Hexagonal Y3PtIn3Sn2 from first principles

The starting structure is a calculated one from the Alexandria database (agm002384419).

How was it computed?
Our DFT code relaxed the cell in r2SCAN, with our DFT code's soft PAW datasets, plane waves to 500 eV, Gaussian smearing of 0.1 eV. That geometry also served for the hybrid HSE06 (our DFT code). A copy was also relaxed with PBEsol (our DFT code) and the machine-learned potential MACE-MPA-0.

Computing times, on virtual CPUs of a shared Intel Xeon server
Method | k-points | One run
r2SCAN (our DFT code) | 5×5×7 | 1.6 min on 1 CPU
r2SCAN (VASP) | 5×5×7 | not given
PBEsol (our DFT code) | 5×5×7 | 41 s on 1 CPU
r2SCAN+D3(BJ)-ATM (our DFT code) | 5×5×7 | 75 s on 1 CPU
HSE06 (our DFT code) | 5×5×7 | 76 s on 6 CPUs
HSE12s (our DFT code) | 5×5×7 | 83 s on 6 CPUs
MACE-MPA-0 | n/a | under 1 s on 1 CPU
One run is the wall time to compute the 9-atom cell from scratch, at fixed geometry with those k-points, plus any analysis of its bands, orbitals and charges, which differs between methods.

HSE06 tends to make a metal's bands too wide and its moments too large, so a GGA is often nearer to measurement. The density of states is a broadened average over interpolated bands, and can be 20% or more from the value at the Fermi level itself.

What does the calculation predict?
Property | Method and value
Formation energy (eV/atom) | r2SCAN gives −0.804, PBEsol gives −0.749, MACE-MPA-0 gives −0.708
Volume per atom (Å³) | r2SCAN gives 24.39, PBEsol gives 23.61, MACE-MPA-0 gives 24.76
Bulk modulus (GPa) | PBEsol gives 74, MACE-MPA-0 gives 68
Density of states at E_F (states/eV per atom) | r2SCAN gives 0.55, HSE06 gives 0.48, PBEsol gives 0.59
Shear modulus (GPa) | PBEsol gives 32, MACE-MPA-0 gives 27
Debye temperature from elasticity (K) | PBEsol gives 229, MACE-MPA-0 gives 213
Highest phonon at Γ (cm⁻¹) | PBEsol gives 179, MACE-MPA-0 gives 155

It has no band gap in r2SCAN. It has none in HSE06 or HSE12s either.

What is known of its stability?
At 0 K, PBEsol finds no imaginary vibration at the zone centre.

Where are the atoms?
data_Y3PtIn3Sn2
_symmetry_space_group_name_H-M 'P-62m'
_symmetry_Int_Tables_number 189
_cell_length_a 7.593
_cell_length_b 7.593
_cell_length_c 4.396
_cell_angle_alpha 90
_cell_angle_beta 90
_cell_angle_gamma 120
loop_
_atom_site_label
_atom_site_fract_x
_atom_site_fract_y
_atom_site_fract_z
Y1 0 0.6084 0
In1 0 0.236 0.5
Sn1 0.3333 0.6667 0.5
Pt1 0 0 0